Magnetic moments of Sm2Mn15Ni2 (R-3m)

The starting structure is that of Nd2Fe15Co2 (R-3m), with Nd replaced by Sm, Fe replaced by Mn, and Co replaced by Ni.

VASP relaxed the atoms and the lattice in PBE, with PBE PAW potentials (Mn_pv, Ni_pv, Sm_3), a 520 eV cutoff, Gaussian smearing of 0.1 eV and 4×4×4 k-points along the computed cell's own vectors. The spins are collinear and spin–orbit coupling is left out, so no moment has an orbital part. An atom's moment is the part within a sphere round it, so the atoms' moments needn't add up to the cell's. In a test, such moments on V to Ni lay typically 0.2 to 0.4 μB from measured ordered moments. In a test, a search of spin orders like the one below ended with antiparallel spins for three in four known antiferromagnets, and with parallel ones for seven in eight ferromagnets.

Computing times, on virtual CPUs of a shared server
Method | k-points | Work | Runs | Total CPU time
PBE (VASP) | 4×4×4 | 1 cell of 19 atoms, relaxed | 5 | 6.7 h
A total includes any relaxation, mostly from another method's geometry, and further runs for band edges, spin states, other properties or references, whose cells and meshes can differ.

The 4f electrons of Sm are frozen in the core, as in Sm³⁺, so no computed moment includes theirs. By Hund's rules the free ion has 0.71 μB, from spin and orbit together, and a crystal's field can lower that. The PBE formation energy is against the pure elements, each relaxed by the same method, and has no fitted corrections. In a test on known compounds, such values lay typically 0.05 eV per atom from measured enthalpies, and over 0.18 in one case of ten.

Net spin moment of the 19-atom cell, without the 4f electrons of Sm: PBE gives 8.81 μB
Formation energy: PBE gives 0.030 eV/atom
Volume: PBE gives 13.35 Å³ per atom

In PBE the state given has antiparallel spins that don't cancel, and no gap or one of under 0.1 eV. Its spins started with sizes of 4 μB on Mn and 1.5 μB on Ni. The crystal was first relaxed from a start with parallel spins, and two other patterns of signs were then tried at that geometry. The first state is the one given. The nearest other had antiparallel spins that don't cancel, with a net moment of 5.98 μB for this cell, and lay 22 meV per atom of Mn above it. An order that wasn't tried may lie lower. The relaxation kept the symmetry of the atoms and their starting spins. Any distortions of under 0.02 Å were then averaged out.

As the formation energy is positive, the crystal is unstable against its elements in this method.

The crystal is trigonal (R-3m). Its 19-atom cell in POSCAR format:
Sm2Mn15Ni2
1.0
4.345 2.5086 3.8777
-4.345 2.5086 3.8777
0 -5.0172 3.8777
Mn Ni Sm
15 2 2
Direct
0 0 0.5
0 0.5 0
0.5 0 0
0.2689 0.7311 0
0.7311 0 0.2689
0 0.2689 0.7311
0.2689 0 0.7311
0 0.7311 0.2689
0.7311 0.2689 0
0.3535 0.3535 0.8776
0.3535 0.8776 0.3535
0.8776 0.3535 0.3535
0.6465 0.6465 0.1224
0.6465 0.1224 0.6465
0.1224 0.6465 0.6465
0.8949 0.8949 0.8949
0.1051 0.1051 0.1051
0.6463 0.6463 0.6463
0.3537 0.3537 0.3537

Spin moments in μB, without the 4f electrons of Sm, in the same order of atoms:
PBE: −0.23 −0.23 −0.23 −0.99 −0.99 −0.99 −0.99 −0.99 −0.99 2.55 2.55 2.55 2.55 2.55 2.55 0.07 0.07 −0.07 −0.07